Relaxed structures: YNiCuZn

A uniaxial stress strained YNiCuZn along [11-20]. Positive strain is tensile. The atoms and the rest of the lattice relaxed, so that the only stress is the imposed one.

YNiCuZn (R3m), relaxed in PBEsol (VASP):
{"group": "R3m", "cell": {"a": 4.14, "c": 13.293}, "sites": [["Cu", "3a", 0, 0, 0.7948], ["Ni", "3a", 0, 0, 0.2046], ["Y", "3a", 0, 0, 0.0001], ["Zn", "3a", 0, 0, 0.5078]]}

YNiCuZn (R3m), relaxed in SOGGA11 (VASP):
{"group": "R3m", "cell": {"a": 4.289, "c": 13.962}, "sites": [["Cu", "3a", 0, 0, 0.796], ["Ni", "3a", 0, 0, 0.202], ["Y", "3a", 0, 0, 0.9998], ["Zn", "3a", 0, 0, 0.5095]]}

YNiCuZn (R3m), -2% uniaxial strain along [11-20], relaxed in r2SCAN (VASP):
{"group": "Cm", "cell": {"a": 7.268, "b": 4.077, "c": 5.124, "beta": 117.83}, "sites": [["Cu", "2a", 0.204, 0, 0.6103], ["Ni", "2a", 0.2955, 0.5, 0.3917], ["Y", "2a", 0.0016, 0, 0.0009], ["Zn", "2a", 0.4915, 0, 0.4752]]}

YNiCuZn (R3m), -2% uniaxial strain along [11-20], relaxed in PBEsol (VASP):
{"group": "Cm", "cell": {"a": 7.235, "b": 4.058, "c": 5.049, "beta": 118.07}, "sites": [["Cu", "2a", 0.2942, 0.5, 0.3845], ["Ni", "2a", 0.2064, 0, 0.6141], ["Y", "2a", 0.4987, 0.5, 0.9998], ["Zn", "2a", 0.008, 0.5, 0.5236]]}

YNiCuZn (R3m), -2% uniaxial strain along [11-20], relaxed in SOGGA11 (VASP):
{"group": "Cm", "cell": {"a": 7.489, "b": 4.203, "c": 5.294, "beta": 117.81}, "sites": [["Cu", "2a", 0.2048, 0, 0.6121], ["Ni", "2a", 0.2954, 0.5, 0.3925], ["Y", "2a", 0.0019, 0, 0.0012], ["Zn", "2a", 0.4906, 0, 0.4723]]}

YNiCuZn (R3m), -1% uniaxial strain along [11-20], relaxed in r2SCAN (VASP):
{"group": "Cm", "cell": {"a": 7.236, "b": 4.118, "c": 5.116, "beta": 117.94}, "sites": [["Cu", "2a", 0.2037, 0, 0.6102], ["Ni", "2a", 0.2965, 0.5, 0.3919], ["Y", "2a", 0.0009, 0, 0.0006], ["Zn", "2a", 0.4917, 0, 0.4754]]}

YNiCuZn (R3m), -1% uniaxial strain along [11-20], relaxed in PBEsol (VASP):
{"group": "Cm", "cell": {"a": 7.202, "b": 4.099, "c": 5.042, "beta": 118.21}, "sites": [["Cu", "2a", 0.2946, 0.5, 0.3845], ["Ni", "2a", 0.2054, 0, 0.6139], ["Y", "2a", 0.4994, 0.5, 0.0001], ["Zn", "2a", 0.0079, 0.5, 0.5234]]}

YNiCuZn (R3m), -1% uniaxial strain along [11-20], relaxed in SOGGA11 (VASP):
{"group": "Cm", "cell": {"a": 7.458, "b": 4.246, "c": 5.283, "beta": 117.91}, "sites": [["Cu", "2a", 0.2044, 0, 0.612], ["Ni", "2a", 0.2968, 0.5, 0.3934], ["Y", "2a", 0.0011, 0, 0.001], ["Zn", "2a", 0.4905, 0, 0.4717]]}

YNiCuZn (R3m), +1% uniaxial strain along [11-20], relaxed in r2SCAN (VASP):
{"group": "Cm", "cell": {"a": 7.176, "b": 4.201, "c": 5.098, "beta": 118.16}, "sites": [["Cu", "2a", 0.2033, 0, 0.6106], ["Ni", "2a", 0.2981, 0.5, 0.392], ["Y", "2a", 0.4994, 0.5, 0.0002], ["Zn", "2a", 0.4919, 0, 0.4753]]}

YNiCuZn (R3m), +1% uniaxial strain along [11-20], relaxed in PBEsol (VASP):
{"group": "Cm", "cell": {"a": 7.142, "b": 4.182, "c": 5.026, "beta": 118.49}, "sites": [["Cu", "2a", 0.2051, 0, 0.6161], ["Ni", "2a", 0.2961, 0.5, 0.386], ["Y", "2a", 0.4992, 0.5, 0.9995], ["Zn", "2a", 0.4922, 0, 0.4765]]}

YNiCuZn (R3m), +1% uniaxial strain along [11-20], relaxed in SOGGA11 (VASP):
{"group": "Cm", "cell": {"a": 7.4, "b": 4.332, "c": 5.26, "beta": 118.11}, "sites": [["Cu", "2a", 0.2038, 0, 0.6123], ["Ni", "2a", 0.299, 0.5, 0.3942], ["Y", "2a", 0.4994, 0.5, 0.0004], ["Zn", "2a", 0.4905, 0, 0.4712]]}

YNiCuZn (R3m), +2% uniaxial strain along [11-20], relaxed in r2SCAN (VASP):
{"group": "Cm", "cell": {"a": 7.151, "b": 4.243, "c": 5.088, "beta": 118.28}, "sites": [["Cu", "2a", 0.2033, 0, 0.6112], ["Ni", "2a", 0.2988, 0.5, 0.3918], ["Y", "2a", 0.4987, 0.5, 0], ["Zn", "2a", 0.4919, 0, 0.4751]]}

YNiCuZn (R3m), +2% uniaxial strain along [11-20], relaxed in PBEsol (VASP):
{"group": "Cm", "cell": {"a": 7.117, "b": 4.223, "c": 5.017, "beta": 118.62}, "sites": [["Cu", "2a", 0.2052, 0, 0.6169], ["Ni", "2a", 0.2967, 0.5, 0.3857], ["Y", "2a", 0.4986, 0.5, 0.9994], ["Zn", "2a", 0.4922, 0, 0.4762]]}

YNiCuZn (R3m), +2% uniaxial strain along [11-20], relaxed in SOGGA11 (VASP):
{"group": "Cm", "cell": {"a": 7.374, "b": 4.375, "c": 5.249, "beta": 118.22}, "sites": [["Cu", "2a", 0.2037, 0, 0.6126], ["Ni", "2a", 0.2998, 0.5, 0.3942], ["Y", "2a", 0.4987, 0.5, 0.0001], ["Zn", "2a", 0.4905, 0, 0.4711]]}

YNiCuZn (R3m), +2% uniaxial strain along [11-20], other dimensions held, relaxed in r2SCAN (VASP):
{"group": "Cm", "cell": {"a": 7.205, "b": 4.243, "c": 5.107, "beta": 118.05}, "sites": [["Cu", "2a", 0.2026, 0, 0.6091], ["Ni", "2a", 0.2994, 0.5, 0.3942], ["Y", "2a", 0.4989, 0.5, 0], ["Zn", "2a", 0.4918, 0, 0.4748]]}

YNiCuZn (R3m), +2% uniaxial strain along [11-20], other dimensions held, relaxed in PBEsol (VASP):
{"group": "Cm", "cell": {"a": 7.171, "b": 4.223, "c": 5.034, "beta": 118.35}, "sites": [["Cu", "2a", 0.2044, 0, 0.6146], ["Ni", "2a", 0.2974, 0.5, 0.3884], ["Y", "2a", 0.4988, 0.5, 0.9994], ["Zn", "2a", 0.492, 0, 0.4757]]}

YNiCuZn (R3m), +2% uniaxial strain along [11-20], other dimensions held, relaxed in SOGGA11 (VASP):
{"group": "Cm", "cell": {"a": 7.429, "b": 4.375, "c": 5.272, "beta": 118.01}, "sites": [["Cu", "2a", 0.203, 0, 0.6102], ["Ni", "2a", 0.3004, 0.5, 0.3968], ["Y", "2a", 0.4989, 0.5, 0.0002], ["Zn", "2a", 0.4905, 0, 0.471]]}
